Relaxed structures: Ru2RhNiAl4

A uniaxial stress strained Ru2RhNiAl4 along [100]. Positive strain is tensile. Indices refer to the conventional cell of the ordered crystal (Pmm2). The atoms and the rest of the lattice relaxed, so that the only stress is the imposed one.

Ru2RhNiAl4 (Pmm2), relaxed in optB86b-vdW (VASP):
{"group": "Pmm2", "cell": {"a": 3.022, "b": 4.148, "c": 8.327}, "sites": [["Al", "1a", 0, 0, 0.0049], ["Al", "1a", 0, 0, 0.4976], ["Al", "1b", 0, 0.5, 0.2481], ["Al", "1b", 0, 0.5, 0.751], ["Ni", "1d", 0.5, 0.5, 0.5028], ["Rh", "1c", 0.5, 0, 0.7386], ["Ru", "1c", 0.5, 0, 0.2606], ["Ru", "1d", 0.5, 0.5, 0.9963]]}

Ru2RhNiAl4 (Pmm2), relaxed in vdW-DF2 (VASP):
{"group": "Pmm2", "cell": {"a": 3.09, "b": 4.228, "c": 8.515}, "sites": [["Al", "1a", 0, 0, 0.006], ["Al", "1a", 0, 0, 0.4973], ["Al", "1b", 0, 0.5, 0.2471], ["Al", "1b", 0, 0.5, 0.7517], ["Ni", "1d", 0.5, 0.5, 0.5028], ["Rh", "1c", 0.5, 0, 0.7371], ["Ru", "1c", 0.5, 0, 0.262], ["Ru", "1d", 0.5, 0.5, 0.996]]}

Ru2RhNiAl4 (Pmm2), relaxed in r2SCAN+SOC (our DFT code):
{"group": "Pmm2", "cell": {"a": 3.009, "b": 4.134, "c": 8.298}, "sites": [["Al", "1a", 0, 0, 0.0051], ["Al", "1a", 0, 0, 0.4976], ["Al", "1b", 0, 0.5, 0.2479], ["Al", "1b", 0, 0.5, 0.751], ["Ni", "1d", 0.5, 0.5, 0.5029], ["Rh", "1c", 0.5, 0, 0.7385], ["Ru", "1c", 0.5, 0, 0.2608], ["Ru", "1d", 0.5, 0.5, 0.9962]]}

Ru2RhNiAl4 (Pmm2), relaxed in HISS (our DFT code):
{"group": "Pmm2", "cell": {"a": 2.99, "b": 4.099, "c": 8.266}, "sites": [["Al", "1a", 0, 0, 0.007], ["Al", "1a", 0, 0, 0.4966], ["Al", "1b", 0, 0.5, 0.2448], ["Al", "1b", 0, 0.5, 0.7536], ["Ni", "1d", 0.5, 0.5, 0.5034], ["Rh", "1c", 0.5, 0, 0.7371], ["Ru", "1c", 0.5, 0, 0.2617], ["Ru", "1d", 0.5, 0.5, 0.9957]]}

Ru2RhNiAl4 (Pmm2), relaxed in HSE06 (our DFT code):
{"group": "Pmm2", "cell": {"a": 3.001, "b": 4.116, "c": 8.296}, "sites": [["Al", "1a", 0, 0, 0.0066], ["Al", "1a", 0, 0, 0.4969], ["Al", "1b", 0, 0.5, 0.2453], ["Al", "1b", 0, 0.5, 0.7534], ["Ni", "1d", 0.5, 0.5, 0.5032], ["Rh", "1c", 0.5, 0, 0.7372], ["Ru", "1c", 0.5, 0, 0.2618], ["Ru", "1d", 0.5, 0.5, 0.9957]]}

Ru2RhNiAl4 (Pmm2), -1% uniaxial strain along [100], relaxed in r2SCAN (our DFT code):
{"group": "Pmm2", "cell": {"a": 2.979, "b": 4.145, "c": 8.319}, "sites": [["Al", "1a", 0, 0, 0.0051], ["Al", "1a", 0, 0, 0.4974], ["Al", "1b", 0, 0.5, 0.248], ["Al", "1b", 0, 0.5, 0.751], ["Ni", "1d", 0.5, 0.5, 0.5029], ["Rh", "1c", 0.5, 0, 0.7388], ["Ru", "1c", 0.5, 0, 0.2604], ["Ru", "1d", 0.5, 0.5, 0.9963]]}

Ru2RhNiAl4 (Pmm2), -1% uniaxial strain along [100], relaxed in PBEsol (our DFT code):
{"group": "Pmm2", "cell": {"a": 2.974, "b": 4.139, "c": 8.303}, "sites": [["Al", "1a", 0, 0, 0.0047], ["Al", "1a", 0, 0, 0.4975], ["Al", "1b", 0, 0.5, 0.2484], ["Al", "1b", 0, 0.5, 0.7509], ["Ni", "1d", 0.5, 0.5, 0.5029], ["Rh", "1c", 0.5, 0, 0.7392], ["Ru", "1c", 0.5, 0, 0.2601], ["Ru", "1d", 0.5, 0.5, 0.9965]]}

Ru2RhNiAl4 (Pmm2), -1% uniaxial strain along [100], relaxed in vdW-DF2 (VASP):
{"group": "Pmm2", "cell": {"a": 3.059, "b": 4.241, "c": 8.537}, "sites": [["Al", "1a", 0, 0, 0.006], ["Al", "1a", 0, 0, 0.4972], ["Al", "1b", 0, 0.5, 0.2472], ["Al", "1b", 0, 0.5, 0.7517], ["Ni", "1d", 0.5, 0.5, 0.5028], ["Rh", "1c", 0.5, 0, 0.7374], ["Ru", "1c", 0.5, 0, 0.2616], ["Ru", "1d", 0.5, 0.5, 0.996]]}

Ru2RhNiAl4 (Pmm2), -1% uniaxial strain along [100], relaxed in r2SCAN+SOC (our DFT code):
{"group": "Pmm2", "cell": {"a": 2.979, "b": 4.146, "c": 8.319}, "sites": [["Al", "1a", 0, 0, 0.0051], ["Al", "1a", 0, 0, 0.4974], ["Al", "1b", 0, 0.5, 0.2481], ["Al", "1b", 0, 0.5, 0.751], ["Ni", "1d", 0.5, 0.5, 0.5029], ["Rh", "1c", 0.5, 0, 0.7389], ["Ru", "1c", 0.5, 0, 0.2604], ["Ru", "1d", 0.5, 0.5, 0.9963]]}

Ru2RhNiAl4 (Pmm2), -1% uniaxial strain along [100], relaxed in HISS (our DFT code):
{"group": "Pmm2", "cell": {"a": 2.96, "b": 4.11, "c": 8.285}, "sites": [["Al", "1a", 0, 0, 0.007], ["Al", "1a", 0, 0, 0.4966], ["Al", "1b", 0, 0.5, 0.2449], ["Al", "1b", 0, 0.5, 0.7535], ["Ni", "1d", 0.5, 0.5, 0.5034], ["Rh", "1c", 0.5, 0, 0.7374], ["Ru", "1c", 0.5, 0, 0.2614], ["Ru", "1d", 0.5, 0.5, 0.9958]]}

Ru2RhNiAl4 (Pmm2), -1% uniaxial strain along [100], relaxed in HSE06 (our DFT code):
{"group": "Pmm2", "cell": {"a": 2.971, "b": 4.126, "c": 8.317}, "sites": [["Al", "1a", 0, 0, 0.0066], ["Al", "1a", 0, 0, 0.4968], ["Al", "1b", 0, 0.5, 0.2453], ["Al", "1b", 0, 0.5, 0.7533], ["Ni", "1d", 0.5, 0.5, 0.5032], ["Rh", "1c", 0.5, 0, 0.7375], ["Ru", "1c", 0.5, 0, 0.2615], ["Ru", "1d", 0.5, 0.5, 0.9957]]}

Ru2RhNiAl4 (Pmm2), -2% uniaxial strain along [100], relaxed in r2SCAN (our DFT code):
{"group": "Pmm2", "cell": {"a": 2.949, "b": 4.158, "c": 8.34}, "sites": [["Al", "1a", 0, 0, 0.005], ["Al", "1a", 0, 0, 0.4973], ["Al", "1b", 0, 0.5, 0.2482], ["Al", "1b", 0, 0.5, 0.751], ["Ni", "1d", 0.5, 0.5, 0.5029], ["Rh", "1c", 0.5, 0, 0.7392], ["Ru", "1c", 0.5, 0, 0.2599], ["Ru", "1d", 0.5, 0.5, 0.9965]]}

Ru2RhNiAl4 (Pmm2), -2% uniaxial strain along [100], relaxed in PBEsol (our DFT code):
{"group": "Pmm2", "cell": {"a": 2.944, "b": 4.152, "c": 8.326}, "sites": [["Al", "1a", 0, 0, 0.0046], ["Al", "1a", 0, 0, 0.4974], ["Al", "1b", 0, 0.5, 0.2486], ["Al", "1b", 0, 0.5, 0.7509], ["Ni", "1d", 0.5, 0.5, 0.5029], ["Rh", "1c", 0.5, 0, 0.7395], ["Ru", "1c", 0.5, 0, 0.2596], ["Ru", "1d", 0.5, 0.5, 0.9966]]}

Ru2RhNiAl4 (Pmm2), -2% uniaxial strain along [100], relaxed in vdW-DF2 (VASP):
{"group": "Pmm2", "cell": {"a": 3.028, "b": 4.254, "c": 8.558}, "sites": [["Al", "1a", 0, 0, 0.0059], ["Al", "1a", 0, 0, 0.4971], ["Al", "1b", 0, 0.5, 0.2474], ["Al", "1b", 0, 0.5, 0.7516], ["Ni", "1d", 0.5, 0.5, 0.5029], ["Rh", "1c", 0.5, 0, 0.7378], ["Ru", "1c", 0.5, 0, 0.2611], ["Ru", "1d", 0.5, 0.5, 0.9962]]}

Ru2RhNiAl4 (Pmm2), -2% uniaxial strain along [100], relaxed in r2SCAN+SOC (our DFT code):
{"group": "Pmm2", "cell": {"a": 2.949, "b": 4.158, "c": 8.341}, "sites": [["Al", "1a", 0, 0, 0.005], ["Al", "1a", 0, 0, 0.4973], ["Al", "1b", 0, 0.5, 0.2482], ["Al", "1b", 0, 0.5, 0.751], ["Ni", "1d", 0.5, 0.5, 0.5029], ["Rh", "1c", 0.5, 0, 0.7392], ["Ru", "1c", 0.5, 0, 0.2599], ["Ru", "1d", 0.5, 0.5, 0.9965]]}

Ru2RhNiAl4 (Pmm2), -2% uniaxial strain along [100], relaxed in HISS (our DFT code):
{"group": "Pmm2", "cell": {"a": 2.93, "b": 4.121, "c": 8.304}, "sites": [["Al", "1a", 0, 0, 0.0069], ["Al", "1a", 0, 0, 0.4965], ["Al", "1b", 0, 0.5, 0.2451], ["Al", "1b", 0, 0.5, 0.7534], ["Ni", "1d", 0.5, 0.5, 0.5034], ["Rh", "1c", 0.5, 0, 0.7378], ["Ru", "1c", 0.5, 0, 0.261], ["Ru", "1d", 0.5, 0.5, 0.9959]]}

Ru2RhNiAl4 (Pmm2), -2% uniaxial strain along [100], relaxed in HSE06 (our DFT code):
{"group": "Pmm2", "cell": {"a": 2.941, "b": 4.138, "c": 8.337}, "sites": [["Al", "1a", 0, 0, 0.0065], ["Al", "1a", 0, 0, 0.4967], ["Al", "1b", 0, 0.5, 0.2455], ["Al", "1b", 0, 0.5, 0.7532], ["Ni", "1d", 0.5, 0.5, 0.5033], ["Rh", "1c", 0.5, 0, 0.7379], ["Ru", "1c", 0.5, 0, 0.2612], ["Ru", "1d", 0.5, 0.5, 0.9958]]}

Ru2RhNiAl4 (Pmm2), -3% uniaxial strain along [100], relaxed in r2SCAN (our DFT code):
{"group": "Pmm2", "cell": {"a": 2.919, "b": 4.17, "c": 8.362}, "sites": [["Al", "1a", 0, 0, 0.0049], ["Al", "1a", 0, 0, 0.4972], ["Al", "1b", 0, 0.5, 0.2484], ["Al", "1b", 0, 0.5, 0.751], ["Ni", "1d", 0.5, 0.5, 0.5029], ["Rh", "1c", 0.5, 0, 0.7396], ["Ru", "1c", 0.5, 0, 0.2594], ["Ru", "1d", 0.5, 0.5, 0.9966]]}

Ru2RhNiAl4 (Pmm2), -3% uniaxial strain along [100], relaxed in PBEsol (our DFT code):
{"group": "Pmm2", "cell": {"a": 2.914, "b": 4.166, "c": 8.349}, "sites": [["Al", "1a", 0, 0, 0.0044], ["Al", "1a", 0, 0, 0.4972], ["Al", "1b", 0, 0.5, 0.2489], ["Al", "1b", 0, 0.5, 0.7508], ["Ni", "1d", 0.5, 0.5, 0.5029], ["Rh", "1c", 0.5, 0, 0.7399], ["Ru", "1c", 0.5, 0, 0.2591], ["Ru", "1d", 0.5, 0.5, 0.9968]]}

Ru2RhNiAl4 (Pmm2), -3% uniaxial strain along [100], relaxed in optB86b-vdW (VASP):
{"group": "Pmm2", "cell": {"a": 2.931, "b": 4.186, "c": 8.395}, "sites": [["Al", "1a", 0, 0, 0.0046], ["Al", "1a", 0, 0, 0.4972], ["Al", "1b", 0, 0.5, 0.2487], ["Al", "1b", 0, 0.5, 0.751], ["Ni", "1d", 0.5, 0.5, 0.5029], ["Rh", "1c", 0.5, 0, 0.7397], ["Ru", "1c", 0.5, 0, 0.2593], ["Ru", "1d", 0.5, 0.5, 0.9967]]}

Ru2RhNiAl4 (Pmm2), -3% uniaxial strain along [100], relaxed in vdW-DF2 (VASP):
{"group": "Pmm2", "cell": {"a": 2.997, "b": 4.268, "c": 8.58}, "sites": [["Al", "1a", 0, 0, 0.0058], ["Al", "1a", 0, 0, 0.4969], ["Al", "1b", 0, 0.5, 0.2477], ["Al", "1b", 0, 0.5, 0.7516], ["Ni", "1d", 0.5, 0.5, 0.5029], ["Rh", "1c", 0.5, 0, 0.7383], ["Ru", "1c", 0.5, 0, 0.2606], ["Ru", "1d", 0.5, 0.5, 0.9963]]}

Ru2RhNiAl4 (Pmm2), -3% uniaxial strain along [100], relaxed in r2SCAN+SOC (our DFT code):
{"group": "Pmm2", "cell": {"a": 2.918, "b": 4.171, "c": 8.363}, "sites": [["Al", "1a", 0, 0, 0.0048], ["Al", "1a", 0, 0, 0.4972], ["Al", "1b", 0, 0.5, 0.2484], ["Al", "1b", 0, 0.5, 0.751], ["Ni", "1d", 0.5, 0.5, 0.5029], ["Rh", "1c", 0.5, 0, 0.7396], ["Ru", "1c", 0.5, 0, 0.2594], ["Ru", "1d", 0.5, 0.5, 0.9966]]}

Ru2RhNiAl4 (Pmm2), -3% uniaxial strain along [100], relaxed in HISS (our DFT code):
{"group": "Pmm2", "cell": {"a": 2.9, "b": 4.133, "c": 8.323}, "sites": [["Al", "1a", 0, 0, 0.0067], ["Al", "1a", 0, 0, 0.4964], ["Al", "1b", 0, 0.5, 0.2455], ["Al", "1b", 0, 0.5, 0.7532], ["Ni", "1d", 0.5, 0.5, 0.5033], ["Rh", "1c", 0.5, 0, 0.7384], ["Ru", "1c", 0.5, 0, 0.2605], ["Ru", "1d", 0.5, 0.5, 0.996]]}

Ru2RhNiAl4 (Pmm2), -3% uniaxial strain along [100], relaxed in HSE06 (our DFT code):
{"group": "Pmm2", "cell": {"a": 2.911, "b": 4.151, "c": 8.356}, "sites": [["Al", "1a", 0, 0, 0.0063], ["Al", "1a", 0, 0, 0.4966], ["Al", "1b", 0, 0.5, 0.2458], ["Al", "1b", 0, 0.5, 0.753], ["Ni", "1d", 0.5, 0.5, 0.5033], ["Rh", "1c", 0.5, 0, 0.7383], ["Ru", "1c", 0.5, 0, 0.2607], ["Ru", "1d", 0.5, 0.5, 0.9959]]}

Ru2RhNiAl4 (Pmm2), -3% uniaxial strain along [100], other dimensions held, relaxed in r2SCAN (our DFT code):
{"group": "Pmm2", "cell": {"a": 2.919, "b": 4.134, "c": 8.298}, "sites": [["Al", "1a", 0, 0, 0.0048], ["Al", "1a", 0, 0, 0.4973], ["Al", "1b", 0, 0.5, 0.2488], ["Al", "1b", 0, 0.5, 0.7505], ["Ni", "1d", 0.5, 0.5, 0.5029], ["Rh", "1c", 0.5, 0, 0.7395], ["Ru", "1c", 0.5, 0, 0.2596], ["Ru", "1d", 0.5, 0.5, 0.9966]]}

Ru2RhNiAl4 (Pmm2), -3% uniaxial strain along [100], other dimensions held, relaxed in PBEsol (our DFT code):
{"group": "Pmm2", "cell": {"a": 2.914, "b": 4.127, "c": 8.281}, "sites": [["Al", "1a", 0, 0, 0.0043], ["Al", "1a", 0, 0, 0.4974], ["Al", "1b", 0, 0.5, 0.2492], ["Al", "1b", 0, 0.5, 0.7503], ["Ni", "1d", 0.5, 0.5, 0.5028], ["Rh", "1c", 0.5, 0, 0.7399], ["Ru", "1c", 0.5, 0, 0.2593], ["Ru", "1d", 0.5, 0.5, 0.9967]]}

Ru2RhNiAl4 (Pmm2), -3% uniaxial strain along [100], other dimensions held, relaxed in vdW-DF2 (VASP):
{"group": "Pmm2", "cell": {"a": 2.997, "b": 4.228, "c": 8.516}, "sites": [["Al", "1a", 0, 0, 0.0056], ["Al", "1a", 0, 0, 0.4971], ["Al", "1b", 0, 0.5, 0.2481], ["Al", "1b", 0, 0.5, 0.7511], ["Ni", "1d", 0.5, 0.5, 0.5028], ["Rh", "1c", 0.5, 0, 0.7383], ["Ru", "1c", 0.5, 0, 0.2607], ["Ru", "1d", 0.5, 0.5, 0.9963]]}

Ru2RhNiAl4 (Pmm2), -3% uniaxial strain along [100], other dimensions held, relaxed in r2SCAN+SOC (our DFT code):
{"group": "Pmm2", "cell": {"a": 2.918, "b": 4.134, "c": 8.298}, "sites": [["Al", "1a", 0, 0, 0.0047], ["Al", "1a", 0, 0, 0.4973], ["Al", "1b", 0, 0.5, 0.2488], ["Al", "1b", 0, 0.5, 0.7505], ["Ni", "1d", 0.5, 0.5, 0.5029], ["Rh", "1c", 0.5, 0, 0.7396], ["Ru", "1c", 0.5, 0, 0.2596], ["Ru", "1d", 0.5, 0.5, 0.9966]]}

Ru2RhNiAl4 (Pmm2), -3% uniaxial strain along [100], other dimensions held, relaxed in HISS (our DFT code):
{"group": "Pmm2", "cell": {"a": 2.9, "b": 4.099, "c": 8.266}, "sites": [["Al", "1a", 0, 0, 0.0066], ["Al", "1a", 0, 0, 0.4966], ["Al", "1b", 0, 0.5, 0.2458], ["Al", "1b", 0, 0.5, 0.7528], ["Ni", "1d", 0.5, 0.5, 0.5033], ["Rh", "1c", 0.5, 0, 0.7383], ["Ru", "1c", 0.5, 0, 0.2607], ["Ru", "1d", 0.5, 0.5, 0.9959]]}

Ru2RhNiAl4 (Pmm2), -3% uniaxial strain along [100], other dimensions held, relaxed in HSE06 (our DFT code):
{"group": "Pmm2", "cell": {"a": 2.911, "b": 4.116, "c": 8.296}, "sites": [["Al", "1a", 0, 0, 0.0062], ["Al", "1a", 0, 0, 0.4968], ["Al", "1b", 0, 0.5, 0.2462], ["Al", "1b", 0, 0.5, 0.7526], ["Ni", "1d", 0.5, 0.5, 0.5032], ["Rh", "1c", 0.5, 0, 0.7383], ["Ru", "1c", 0.5, 0, 0.2609], ["Ru", "1d", 0.5, 0.5, 0.9959]]}
